Relaxed structures: Mo4Se5S3

In Mo4Se5S3, one Mo atom in 8 (site 2 of 4) was replaced by Sb, Ta or W. All runs used one cell of 24 atoms, in which the atoms and the lattice relaxed.

Sb substituting for Mo (site 2 of 4) in Mo4Se5S3 (Cm), 1 in 8, spin-polarized, relaxed in r2SCAN+D3(BJ):
24
Lattice="3.3225 -5.7689 0.0319 -3.3241 -5.7699 0.0323 -1.6613 -2.812 -12.6689" pbc="T T T"
Se -3.415 -9.534 -11.229
Se 0.09 -9.545 -11.194
S -1.652 -12.6 -11.038
S -1.671 -6.724 -10.969
Sb -1.71 -10.599 -9.538
Mo -3.358 -7.671 -9.507
Mo 0.028 -7.647 -9.51
Mo -1.643 -4.788 -9.531
Se -1.668 -6.704 -7.871
Se 0.081 -9.531 -7.839
Se 1.67 -6.792 -7.788
Se -0.079 -3.754 -7.834
Se -3.322 -7.649 -4.78
Se 0.001 -7.649 -4.781
S -1.661 -10.539 -4.573
S -1.66 -4.769 -4.607
Mo 0.001 -9.566 -3.1
Mo -1.66 -6.678 -3.115
Mo 1.663 -6.679 -3.116
Mo 0.002 -3.796 -3.133
S 0.003 -1.87 -1.666
S 0.001 -7.639 -1.634
Se -1.659 -4.743 -1.453
Se 1.663 -4.743 -1.452

Sb substituting for Mo (site 2 of 4) in Mo4Se5S3 (Cm), 1 in 8, spin-polarized, relaxed in PBE+D3(BJ):
24
Lattice="3.285 -5.7192 0.0342 -3.2849 -5.7192 0.0341 -1.6426 -2.7814 -12.4334" pbc="T T T"
Se 0.127 -9.45 -11.084
Se -3.411 -9.45 -11.083
S -1.642 -12.479 -10.866
S -1.642 -6.67 -10.798
Sb -1.642 -10.447 -9.362
Mo -1.642 -4.77 -9.35
Mo -3.319 -7.597 -9.327
Mo 0.035 -7.598 -9.327
Se -1.642 -6.649 -7.67
Se 0.11 -9.442 -7.582
Se 1.642 -6.715 -7.593
Se -0.109 -3.722 -7.616
Se -3.284 -7.582 -4.741
Se -0.001 -7.583 -4.74
S -1.644 -4.729 -4.567
S -1.642 -10.448 -4.53
Mo -1.643 -6.618 -3.054
Mo 1.643 -6.619 -3.057
Mo -0.001 -3.763 -3.08
Mo 0 -9.482 -3.042
S 0 -7.572 -1.561
S -0.001 -1.855 -1.597
Se -1.642 -4.698 -1.376
Se 1.641 -4.699 -1.376

Ta substituting for Mo (site 2 of 4) in Mo4Se5S3 (Cm), 1 in 8, relaxed in r2SCAN+D3(BJ):
24
Lattice="3.279 -5.6705 0.0387 -3.2791 -5.6706 0.0388 -1.6394 -2.7483 -12.6348" pbc="T T T"
Se -3.297 -9.424 -11.16
Se 0.018 -9.424 -11.16
S -1.64 -12.289 -10.966
S -1.64 -6.602 -10.984
Ta -1.64 -10.384 -9.488
Mo -3.284 -7.518 -9.498
Mo 0.005 -7.518 -9.498
Mo -1.639 -4.716 -9.523
Se -0.019 -3.733 -7.858
Se 0.019 -9.404 -7.819
Se -1.64 -6.578 -7.828
Se 1.64 -6.594 -7.804
Se -3.279 -7.511 -4.769
Se 0 -7.511 -4.769
S -1.64 -10.348 -4.557
S -1.639 -4.678 -4.596
Mo 0 -9.393 -3.07
Mo -1.64 -6.555 -3.089
Mo 1.64 -6.555 -3.089
Mo 0 -3.722 -3.107
S 0 -7.494 -1.595
S 0 -1.823 -1.633
Se -1.641 -4.65 -1.413
Se 1.641 -4.65 -1.414

Ta substituting for Mo (site 2 of 4) in Mo4Se5S3 (Cm), 1 in 8, relaxed in PBE+D3(BJ):
24
Lattice="3.2563 -5.629 0.0405 -3.2561 -5.6288 0.0407 -1.6276 -2.7222 -12.3706" pbc="T T T"
Se -3.275 -9.353 -10.978
Se 0.02 -9.353 -10.977
S -1.628 -12.2 -10.777
S -1.628 -6.553 -10.794
Ta -1.628 -10.303 -9.285
Mo -3.261 -7.464 -9.297
Mo 0.006 -7.464 -9.297
Mo -1.628 -4.676 -9.322
Se 0.022 -9.332 -7.593
Se -1.628 -6.526 -7.611
Se 1.629 -6.545 -7.585
Se -0.021 -3.703 -7.633
Se -3.256 -7.452 -4.718
Se 0 -7.451 -4.719
S -1.628 -10.269 -4.506
S -1.627 -4.64 -4.547
Mo 0.001 -9.32 -3.005
Mo -1.628 -6.502 -3.023
Mo 1.629 -6.502 -3.023
Mo 0 -3.691 -3.044
S 0 -1.805 -1.557
S 0 -7.435 -1.518
Se -1.629 -4.609 -1.333
Se 1.63 -4.61 -1.333

W substituting for Mo (site 2 of 4) in Mo4Se5S3 (Cm), 1 in 8, relaxed in r2SCAN+D3(BJ):
24
Lattice="3.2512 -5.622 0.0301 -3.2512 -5.622 0.0301 -1.6256 -2.7451 -12.8225" pbc="T T T"
Se -3.252 -9.361 -11.303
Se 0.001 -9.361 -11.303
S -1.626 -6.548 -11.152
S -1.626 -12.165 -11.121
Mo -1.626 -4.686 -9.65
W -1.626 -10.303 -9.623
Mo -3.247 -7.458 -9.632
Mo -0.005 -7.458 -9.632
Se 0 -9.343 -7.958
Se 0 -3.721 -7.988
Se -1.626 -6.53 -7.941
Se 1.626 -6.53 -7.944
Se -3.251 -7.457 -4.846
Se 0 -7.457 -4.846
S -1.626 -4.649 -4.673
S -1.626 -10.271 -4.642
Mo -1.626 -6.512 -3.156
Mo 1.626 -6.512 -3.156
Mo 0 -3.704 -3.173
Mo 0 -9.326 -3.142
S 0 -1.824 -1.679
S 0 -7.446 -1.649
Se -1.625 -4.625 -1.468
Se 1.625 -4.625 -1.468

W substituting for Mo (site 2 of 4) in Mo4Se5S3 (Cm), 1 in 8, relaxed in PBE+D3(BJ):
24
Lattice="3.2299 -5.5837 0.0305 -3.2299 -5.5837 0.0306 -1.6149 -2.7239 -12.5382" pbc="T T T"
Se -3.233 -9.296 -11.107
Se 0.003 -9.296 -11.107
S -1.615 -12.085 -10.919
S -1.615 -6.503 -10.949
W -1.615 -10.23 -9.408
Mo -3.226 -7.409 -9.418
Mo -0.004 -7.409 -9.418
Mo -1.615 -4.651 -9.436
Se -0.002 -3.695 -7.751
Se 0.002 -9.278 -7.721
Se -1.615 -6.484 -7.711
Se 1.615 -6.486 -7.712
Se -3.229 -7.403 -4.791
Se 0 -7.403 -4.79
S -1.615 -10.2 -4.588
S -1.615 -4.617 -4.618
Mo 0 -9.261 -3.075
Mo -1.615 -6.465 -3.085
Mo 1.615 -6.465 -3.085
Mo 0 -3.677 -3.106
S 0 -7.394 -1.566
S 0 -1.81 -1.597
Se -1.614 -4.589 -1.383
Se 1.615 -4.589 -1.383
